Relaxed structures: AuBr

A uniaxial stress strained AuBr along [100]. Positive strain is tensile. The atoms and the rest of the lattice relaxed, so that the only stress is the imposed one.

AuBr (P42/ncm), -0.75% uniaxial strain along [100], relaxed in PBE+D3(BJ) (Quantum ESPRESSO):
{"group": "Pccn", "cell": {"a": 4.156, "b": 4.204, "c": 12.445}, "sites": [["Au", "4a", 0, 0, 0], ["Br", "4d", 0.25, 0.75, 0.1613]]}

AuBr (P42/ncm), -1.5% uniaxial strain along [100], relaxed in PBE+D3(BJ) (Quantum ESPRESSO):
{"group": "Pccn", "cell": {"a": 4.125, "b": 4.222, "c": 12.465}, "sites": [["Au", "4a", 0, 0, 0], ["Br", "4d", 0.25, 0.75, 0.1613]]}

AuBr (P42/ncm), -2.25% uniaxial strain along [100], relaxed in PBE+D3(BJ) (Quantum ESPRESSO):
{"group": "Pccn", "cell": {"a": 4.093, "b": 4.241, "c": 12.492}, "sites": [["Au", "4a", 0, 0, 0], ["Br", "4d", 0.25, 0.75, 0.1612]]}

AuBr (P42/ncm), -2.25% uniaxial strain along [100], other dimensions held, relaxed in PBE+D3(BJ) (Quantum ESPRESSO):
{"group": "Pccn", "cell": {"a": 4.093, "b": 4.188, "c": 12.409}, "sites": [["Au", "4a", 0, 0, 0], ["Br", "4d", 0.25, 0.75, 0.1628]]}
